Relaxed structures: W2MoVTe8

In W2MoVTe8, one W atom in 4 (site 1 of 2) was replaced by Fe, Ga or Nb. All runs used one cell of 24 atoms, in which the atoms and the lattice relaxed.

W2MoVTe8 (Pmm2), spin-polarized, relaxed in r2SCAN+rVV10:
{"group": "Pmm2", "cell": {"a": 3.549, "b": 14.09, "c": 6.181}, "sites": [["Mo", "1c", 0.5, 0, 0.667], ["Te", "2g", 0, 0.1272, 0.8327], ["Te", "2g", 0, 0.3739, 0.1649], ["Te", "2h", 0.5, 0.1268, 0.3333], ["Te", "2h", 0.5, 0.3751, 0.6703], ["V", "1b", 0, 0.5, 0.8334], ["W", "1a", 0, 0, 0.1648], ["W", "1d", 0.5, 0.5, 0.3322]]}

W2MoVTe8 (Pmm2), spin-polarized, relaxed in rVV10:
{"group": "Pmm2", "cell": {"a": 3.606, "b": 14.088, "c": 6.274}, "sites": [["Mo", "1a", 0, 0, 0.6671], ["Te", "2g", 0, 0.1291, 0.3336], ["Te", "2g", 0, 0.3734, 0.6712], ["Te", "2h", 0.5, 0.1294, 0.8327], ["Te", "2h", 0.5, 0.3724, 0.1636], ["V", "1d", 0.5, 0.5, 0.8325], ["W", "1b", 0, 0.5, 0.3333], ["W", "1c", 0.5, 0, 0.165]]}

Fe substituting for W (site 1 of 2) in W2MoVTe8 (Pmm2), 1 in 4, spin-polarized, relaxed in r2SCAN+rVV10:
{"group": "Amm2", "cell": {"a": 14.027, "b": 7.096, "c": 12.376}, "sites": [["Fe", "2b", 0.5, 0, 0.5704], ["Mo", "2a", 0, 0, 0.4161], ["Mo", "2a", 0, 0, 0.9166], ["Te", "4c", 0.1274, 0, 0.5827], ["Te", "4c", 0.1278, 0, 0.0832], ["Te", "4c", 0.3722, 0, 0.4143], ["Te", "4c", 0.3733, 0, 0.9166], ["Te", "8f", 0.1275, 0.2499, 0.8329], ["Te", "8f", 0.3807, 0.2404, 0.6682], ["V", "4e", 0.5, 0.2465, 0.3424], ["W", "2b", 0.5, 0, 0.0811], ["W", "4d", 0, 0.2499, 0.1667]]}

Fe substituting for W (site 1 of 2) in W2MoVTe8 (Pmm2), 1 in 4, spin-polarized, relaxed in rVV10:
{"group": "Amm2", "cell": {"a": 14.09, "b": 7.196, "c": 12.467}, "sites": [["Fe", "2b", 0.5, 0, 0.5825], ["Mo", "2a", 0, 0, 0.416], ["Mo", "2a", 0, 0, 0.916], ["Te", "4c", 0.1295, 0, 0.5828], ["Te", "4c", 0.1297, 0, 0.083], ["Te", "4c", 0.372, 0, 0.9152], ["Te", "4c", 0.378, 0, 0.4194], ["Te", "8f", 0.1298, 0.2497, 0.3331], ["Te", "8f", 0.3772, 0.2416, 0.6669], ["V", "4e", 0.5, 0.2476, 0.835], ["W", "2b", 0.5, 0, 0.0813], ["W", "4d", 0, 0.2499, 0.6667]]}

Ga substituting for W (site 1 of 2) in W2MoVTe8 (Pmm2), 1 in 4, spin-polarized, relaxed in r2SCAN+rVV10:
24
Lattice="-7.1349 -0.0564 -0.0525 3.6124 0.0213 6.2497 0.1159 14.3192 -0.0173" pbc="T T T"
Te -3.582 1.744 1.04
V 0.078 7.182 0.989
Te -3.443 12.499 1.01
Te 0.113 12.542 1.045
Te -0.026 1.776 1.057
V -3.541 7.141 1.219
Te -5.328 5.161 1.797
Te -5.3 9.084 1.781
Mo -5.242 14.271 2.036
Te -1.683 5.396 2.129
Te -1.699 8.893 2.089
Mo -1.678 14.3 2.072
Ga -4.663 7.443 3.798
Te -1.638 12.512 4.139
Te -1.792 1.764 4.161
Te 1.777 1.785 4.183
W -1.933 7.117 4.186
Te 1.92 12.543 4.162
Te 0.26 8.539 5.128
W 0.009 -0.007 5.216
Te -3.81 5.33 5.154
W -3.44 14.278 5.168
Te -3.238 9.202 5.338
Te -0.356 5.284 5.547

Ga substituting for W (site 1 of 2) in W2MoVTe8 (Pmm2), 1 in 4, spin-polarized, relaxed in rVV10:
24
Lattice="-7.2399 -0.046 -0.0732 3.6831 0.014 6.3352 0.0965 14.3564 -0.022" pbc="T T T"
V 0.07 7.191 0.989
Te -3.52 12.511 1.018
Te -3.634 1.787 1.054
Te -0.029 1.813 1.081
Te 0.085 12.556 1.062
V -3.655 7.179 1.217
Te -5.392 9.166 1.74
Te -5.441 5.174 1.815
Mo -5.438 -0.037 2.072
Mo -1.826 -0.012 2.12
Te -1.754 5.406 2.119
Te -1.739 8.924 2.103
Ga -4.699 7.39 3.789
Te -1.808 1.809 4.215
Te 1.811 1.822 4.246
W -1.914 7.133 4.242
Te -1.678 12.52 4.186
Te 1.931 12.545 4.221
W -3.602 -0.031 5.243
Te -3.81 5.296 5.245
Te 0.303 8.6 5.176
W 0.015 -0.003 5.287
Te -3.274 9.231 5.403
Te -0.299 5.274 5.567

Nb substituting for W (site 1 of 2) in W2MoVTe8 (Pmm2), 1 in 4, spin-polarized, relaxed in r2SCAN+rVV10:
{"group": "Amm2", "cell": {"a": 14.125, "b": 7.148, "c": 12.377}, "sites": [["Mo", "2a", 0, 0, 0.0836], ["Mo", "2a", 0, 0, 0.5835], ["Nb", "2b", 0.5, 0, 0.919], ["Te", "4c", 0.1262, 0, 0.9166], ["Te", "4c", 0.1262, 0, 0.4166], ["Te", "4c", 0.3716, 0, 0.0872], ["Te", "4c", 0.3762, 0, 0.5841], ["Te", "8f", 0.1264, 0.2499, 0.6664], ["Te", "8f", 0.3726, 0.2467, 0.3311], ["V", "4e", 0.5, 0.2482, 0.1668], ["W", "2b", 0.5, 0, 0.4154], ["W", "4d", 0, 0.2499, 0.3327]]}

Nb substituting for W (site 1 of 2) in W2MoVTe8 (Pmm2), 1 in 4, spin-polarized, relaxed in rVV10:
{"group": "Amm2", "cell": {"a": 14.068, "b": 7.255, "c": 12.584}, "sites": [["Mo", "2a", 0, 0, 0.4164], ["Mo", "2a", 0, 0, 0.9165], ["Nb", "2b", 0.5, 0, 0.5824], ["Te", "4c", 0.1288, 0, 0.5833], ["Te", "4c", 0.1289, 0, 0.0833], ["Te", "4c", 0.3707, 0, 0.4126], ["Te", "4c", 0.3753, 0, 0.9152], ["Te", "8f", 0.129, 0.2499, 0.8337], ["Te", "8f", 0.3702, 0.2473, 0.1692], ["V", "4e", 0.5, 0.2471, 0.3321], ["W", "2b", 0.5, 0, 0.0856], ["W", "4d", 0, 0.2499, 0.1674]]}
